Relaxed structures: VCo2Ga3

Films of VCo2Ga3 with (110) faces were cut to different thicknesses. Each has the bulk's composition, and bare surfaces. The in-plane lattice was held at the bulk's, and all atoms relaxed.

The (110) surface of VCo2Ga3 (P4/mmm), 3.9 Å film, relaxed in PBEsol:
12
Lattice="9.4192 0 0 0 3.9377 0 0 0 14.9688" pbc="T T F"
Ga 4.71 0 6.342
Ga 1.873 0 6.393
Ga 7.547 0 6.393
Co 3.288 1.969 6.552
Co 6.131 1.969 6.552
V 0 1.969 6.727
V 0 0 8.242
Co 3.288 0 8.417
Co 6.131 0 8.417
Ga 1.873 1.969 8.575
Ga 4.71 1.969 8.627
Ga 7.547 1.969 8.575

The (110) surface of VCo2Ga3 (P4/mmm), 3.9 Å film, relaxed in r2SCAN:
12
Lattice="9.4706 0 0 0 3.9443 0 0 0 14.9688" pbc="T T F"
Ga 1.897 0 6.402
Ga 4.735 0 6.354
Ga 7.573 0 6.402
Co 3.309 1.972 6.539
Co 6.162 1.972 6.539
V 0 1.972 6.725
V 0 0 8.244
Co 3.309 0 8.43
Co 6.162 0 8.43
Ga 1.897 1.972 8.567
Ga 4.735 1.972 8.615
Ga 7.573 1.972 8.567

The (110) surface of VCo2Ga3 (P4/mmm), 5.9 Å film, spin-polarized, relaxed in PBEsol (doubtful):
18
Lattice="9.4192 0 0 0 3.9377 0 0 0 16.9377" pbc="T T F"
Ga 4.71 0 6.273
Ga 1.852 0 6.399
Ga 7.567 0 6.399
Co 3.283 1.969 6.544
Co 6.136 1.969 6.544
V 0 1.969 6.739
V 0 0 8.469
Co 3.314 0 8.469
Co 6.105 0 8.469
Ga 1.888 1.969 8.469
Ga 4.71 1.969 8.469
Ga 7.531 1.969 8.469
V 0 1.969 10.198
Co 3.283 1.969 10.393
Co 6.136 1.969 10.393
Ga 1.852 0 10.539
Ga 7.567 0 10.539
Ga 4.71 0 10.664

The (110) surface of VCo2Ga3 (P4/mmm), 5.9 Å film, spin-polarized, relaxed in r2SCAN (doubtful):
18
Lattice="9.4706 0 0 0 3.9443 0 0 0 16.9377" pbc="T T F"
Ga 4.735 0 6.342
Ga 1.869 0 6.382
Ga 7.602 0 6.382
Co 3.295 1.972 6.445
Co 6.176 1.972 6.445
V 0 1.972 6.661
V 0 0 8.469
Co 3.315 0 8.469
Co 6.155 0 8.469
Ga 1.928 1.972 8.469
Ga 4.735 1.972 8.469
Ga 7.543 1.972 8.469
V 0 1.972 10.276
Co 3.295 1.972 10.493
Co 6.176 1.972 10.493
Ga 1.869 0 10.556
Ga 4.735 0 10.596
Ga 7.602 0 10.556

The (110) surface of VCo2Ga3 (P4/mmm), 7.9 Å film, relaxed in PBEsol:
24
Lattice="9.4192 0 0 0 3.9377 0 0 0 18.9065" pbc="T T F"
Ga 4.71 0 6.235
Ga 1.875 0 6.342
Ga 7.544 0 6.342
Co 3.274 1.969 6.576
Co 6.146 1.969 6.576
V 0 1.969 6.707
V 0 0 8.323
Co 3.269 0 8.473
Co 6.15 0 8.473
Ga 1.815 1.969 8.496
Ga 4.71 1.969 8.464
Ga 7.604 1.969 8.496
Ga 1.815 0 10.41
Ga 4.71 0 10.442
Ga 7.604 0 10.41
Co 3.269 1.969 10.433
Co 6.15 1.969 10.433
V 0 1.969 10.584
V 0 0 12.199
Co 3.274 0 12.331
Co 6.146 0 12.331
Ga 1.875 1.969 12.565
Ga 7.544 1.969 12.565
Ga 4.71 1.969 12.671

The (110) surface of VCo2Ga3 (P4/mmm), 7.9 Å film, relaxed in r2SCAN:
24
Lattice="9.4706 0 0 0 3.9443 0 0 0 18.9065" pbc="T T F"
Ga 4.735 0 6.229
Ga 1.9 0 6.345
Ga 7.571 0 6.345
Co 3.302 1.972 6.565
Co 6.168 1.972 6.565
V 0 1.972 6.709
V 0 0 8.341
Co 3.297 0 8.476
Co 6.174 0 8.476
Ga 1.841 1.972 8.487
Ga 4.735 1.972 8.456
Ga 7.63 1.972 8.487
Ga 1.841 0 10.42
Ga 7.63 0 10.42
Co 3.297 1.972 10.43
Co 6.174 1.972 10.43
Ga 4.735 0 10.451
V 0 1.972 10.566
V 0 0 12.197
Co 3.302 0 12.341
Co 6.168 0 12.341
Ga 1.9 1.972 12.561
Ga 7.571 1.972 12.561
Ga 4.735 1.972 12.678
